Relaxed structures: Mn2Fe2Ni3

Hydrostatic pressure was applied to Mn2Fe2Ni3. The atoms and the lattice relaxed at each pressure.

Mn2Fe2Ni3 (R3m), spin-polarized, relaxed in PBEsol (VASP):
{"group": "R3m", "cell": {"a": 2.436, "c": 42.277}, "sites": [["Fe", "3a", 0, 0, 0.2855], ["Fe", "3a", 0, 0, 0.5698], ["Mn", "3a", 0, 0, 0.4286], ["Mn", "3a", 0, 0, 0.8584], ["Ni", "3a", 0, 0, 0.1428], ["Ni", "3a", 0, 0, 0.715], ["Ni", "3a", 0, 0, 0.9999]]}

Mn2Fe2Ni3 (R3m), at 5 GPa, spin-polarized, relaxed in PBEsol (VASP):
{"group": "R3m", "cell": {"a": 2.417, "c": 41.921}, "sites": [["Fe", "3a", 0, 0, 0.4296], ["Fe", "3a", 0, 0, 0.7147], ["Mn", "3a", 0, 0, 0.1415], ["Mn", "3a", 0, 0, 0.5715], ["Ni", "3a", 0, 0, 0.0003], ["Ni", "3a", 0, 0, 0.2852], ["Ni", "3a", 0, 0, 0.857]]}

Mn2Fe2Ni3 (R3m), at 10 GPa, spin-polarized, relaxed in PBEsol (VASP):
{"group": "R3m", "cell": {"a": 2.403, "c": 41.659}, "sites": [["Fe", "3a", 0, 0, 0.4293], ["Fe", "3a", 0, 0, 0.7148], ["Mn", "3a", 0, 0, 0.1416], ["Mn", "3a", 0, 0, 0.5716], ["Ni", "3a", 0, 0, 0.0004], ["Ni", "3a", 0, 0, 0.2854], ["Ni", "3a", 0, 0, 0.857]]}

Mn2Fe2Ni3 (R3m), at 15 GPa, spin-polarized, relaxed in PBEsol (VASP):
{"group": "R3m", "cell": {"a": 2.389, "c": 41.419}, "sites": [["Fe", "3a", 0, 0, 0.4291], ["Fe", "3a", 0, 0, 0.7148], ["Mn", "3a", 0, 0, 0.1416], ["Mn", "3a", 0, 0, 0.5716], ["Ni", "3a", 0, 0, 0.0004], ["Ni", "3a", 0, 0, 0.2854], ["Ni", "3a", 0, 0, 0.857]]}
